Relaxed structures: Ca3V2O8

In Ca3V2O8, a fraction x of the Ca atoms was replaced by Sr. Every composition used one cell of 13 atoms with 3 of these sites, and the atoms and the lattice relaxed.

SrCa2V2O8 (C2/m), unstable to distortion according to a learned potential, relaxed in PBEsol (GPAW):
{"group": "C2/m", "cell": {"a": 9.722, "b": 5.476, "c": 7.016, "beta": 114.83}, "sites": [["Ca", "4i", 0.1829, 0, 0.5946], ["O", "4i", 0.1826, 0.5, 0.0492], ["O", "4i", 0.2382, 0.5, 0.6838], ["O", "8j", 0.0046, 0.2428, 0.3075], ["Sr", "2a", 0, 0, 0], ["V", "4i", 0.1026, 0.5, 0.7822]]}

SrCa2V2O8 (C2/m), unstable to distortion according to a learned potential, relaxed in r2SCAN (VASP):
{"group": "C2/m", "cell": {"a": 9.689, "b": 5.515, "c": 7.102, "beta": 115.21}, "sites": [["Ca", "4i", 0.1879, 0, 0.596], ["O", "4i", 0.1819, 0.5, 0.0467], ["O", "4i", 0.2354, 0.5, 0.6851], ["O", "8j", 0.0095, 0.2449, 0.3091], ["Sr", "2a", 0, 0, 0], ["V", "4i", 0.0994, 0.5, 0.7811]]}

Sr2CaV2O8 (Cm), relaxed in PBEsol (GPAW):
{"group": "Cm", "cell": {"a": 9.731, "b": 5.525, "c": 7.201, "beta": 115.11}, "sites": [["Ca", "2a", 0.1772, 0, 0.6003], ["O", "2a", 0.1581, 0.5, 0.037], ["O", "2a", 0.2474, 0.5, 0.7099], ["O", "2a", 0.2731, 0, 0.323], ["O", "2a", 0.3043, 0, 0.9573], ["O", "4b", 0.0148, 0.2477, 0.3021], ["O", "4b", 0.4966, 0.258, 0.686], ["Sr", "2a", 0.0186, 0, 0], ["Sr", "2a", 0.2963, 0.5, 0.3986], ["V", "2a", 0.0996, 0.5, 0.7801], ["V", "2a", 0.4026, 0, 0.2177]]}

Sr2CaV2O8 (Cm), relaxed in r2SCAN (VASP):
{"group": "Cm", "cell": {"a": 9.775, "b": 5.559, "c": 7.265, "beta": 115.26}, "sites": [["Ca", "2a", 0.1793, 0, 0.6007], ["O", "2a", 0.1617, 0.5, 0.0364], ["O", "2a", 0.2442, 0.5, 0.7071], ["O", "2a", 0.2728, 0, 0.3196], ["O", "2a", 0.3083, 0, 0.958], ["O", "4b", 0.0154, 0.2492, 0.3033], ["O", "4b", 0.4951, 0.2567, 0.6877], ["Sr", "2a", 0.0146, 0, 0.9998], ["Sr", "2a", 0.2961, 0.5, 0.3986], ["V", "2a", 0.0986, 0.5, 0.7801], ["V", "2a", 0.4032, 0, 0.2177]]}
